Relaxed structures: Nb4W2CoNi

Biaxial strain was applied to Nb4W2CoNi in the (0001) plane. Positive strain is tensile. Indices refer to the conventional cell of the ordered crystal (R-3m). On the cubic axes of the simpler crystal in which Ni and Co aren't told apart, (0001) is of the type {111}. The atoms and the rest of the lattice relaxed, so that the only stress is the imposed one.

Nb4W2CoNi (R-3m), spin-polarized, relaxed in LDA (our DFT code):
{"group": "R-3m", "cell": {"a": 4.398, "c": 21.535}, "sites": [["Co", "3a", 0, 0, 0], ["Nb", "6c", 0, 0, 0.1243], ["Nb", "6c", 0, 0, 0.3747], ["Ni", "3b", 0, 0, 0.5], ["W", "6c", 0, 0, 0.2497]]}

Nb4W2CoNi (R-3m), -1% biaxial strain in the (0001) plane, spin-polarized, relaxed in r2SCAN (our DFT code):
{"group": "R-3m", "cell": {"a": 4.428, "c": 22.163}, "sites": [["Co", "3a", 0, 0, 0], ["Nb", "6c", 0, 0, 0.1243], ["Nb", "6c", 0, 0, 0.3743], ["Ni", "3b", 0, 0, 0.5], ["W", "6c", 0, 0, 0.2493]]}

Nb4W2CoNi (R-3m), -1% biaxial strain in the (0001) plane, spin-polarized, relaxed in PBEsol (Quantum ESPRESSO):
{"group": "R-3m", "cell": {"a": 4.385, "c": 21.906}, "sites": [["Co", "3a", 0, 0, 0], ["Nb", "6c", 0, 0, 0.1245], ["Nb", "6c", 0, 0, 0.3747], ["Ni", "3b", 0, 0, 0.5], ["W", "6c", 0, 0, 0.2497]]}

Nb4W2CoNi (R-3m), -1% biaxial strain in the (0001) plane, spin-polarized, relaxed in LDA (our DFT code):
{"group": "R-3m", "cell": {"a": 4.354, "c": 21.754}, "sites": [["Co", "3a", 0, 0, 0], ["Nb", "6c", 0, 0, 0.1246], ["Nb", "6c", 0, 0, 0.3746], ["Ni", "3b", 0, 0, 0.5], ["W", "6c", 0, 0, 0.2497]]}

Nb4W2CoNi (R-3m), +1% biaxial strain in the (0001) plane, spin-polarized, relaxed in r2SCAN (our DFT code):
{"group": "R-3m", "cell": {"a": 4.518, "c": 21.744}, "sites": [["Co", "3a", 0, 0, 0], ["Nb", "6c", 0, 0, 0.1245], ["Nb", "6c", 0, 0, 0.3741], ["Ni", "3b", 0, 0, 0.5], ["W", "6c", 0, 0, 0.2493]]}

Nb4W2CoNi (R-3m), +1% biaxial strain in the (0001) plane, spin-polarized, relaxed in PBEsol (Quantum ESPRESSO):
{"group": "R-3m", "cell": {"a": 4.474, "c": 21.497}, "sites": [["Co", "3a", 0, 0, 0], ["Nb", "6c", 0, 0, 0.1242], ["Nb", "6c", 0, 0, 0.3749], ["Ni", "3b", 0, 0, 0.5], ["W", "6c", 0, 0, 0.2497]]}

Nb4W2CoNi (R-3m), +1% biaxial strain in the (0001) plane, spin-polarized, relaxed in LDA (our DFT code):
{"group": "R-3m", "cell": {"a": 4.442, "c": 21.335}, "sites": [["Co", "3a", 0, 0, 0], ["Nb", "6c", 0, 0, 0.1242], ["Nb", "6c", 0, 0, 0.3748], ["Ni", "3b", 0, 0, 0.5], ["W", "6c", 0, 0, 0.2497]]}

Nb4W2CoNi (R-3m), +2% biaxial strain in the (0001) plane, spin-polarized, relaxed in r2SCAN (our DFT code):
{"group": "R-3m", "cell": {"a": 4.563, "c": 21.554}, "sites": [["Co", "3a", 0, 0, 0], ["Nb", "6c", 0, 0, 0.1246], ["Nb", "6c", 0, 0, 0.374], ["Ni", "3b", 0, 0, 0.5], ["W", "6c", 0, 0, 0.2493]]}

Nb4W2CoNi (R-3m), +2% biaxial strain in the (0001) plane, spin-polarized, relaxed in PBEsol (Quantum ESPRESSO):
{"group": "R-3m", "cell": {"a": 4.518, "c": 21.318}, "sites": [["Co", "3a", 0, 0, 0], ["Nb", "6c", 0, 0, 0.1241], ["Nb", "6c", 0, 0, 0.3749], ["Ni", "3b", 0, 0, 0.5], ["W", "6c", 0, 0, 0.2497]]}

Nb4W2CoNi (R-3m), +2% biaxial strain in the (0001) plane, spin-polarized, relaxed in LDA (our DFT code):
{"group": "R-3m", "cell": {"a": 4.486, "c": 21.149}, "sites": [["Co", "3a", 0, 0, 0], ["Nb", "6c", 0, 0, 0.124], ["Nb", "6c", 0, 0, 0.3749], ["Ni", "3b", 0, 0, 0.5], ["W", "6c", 0, 0, 0.2497]]}
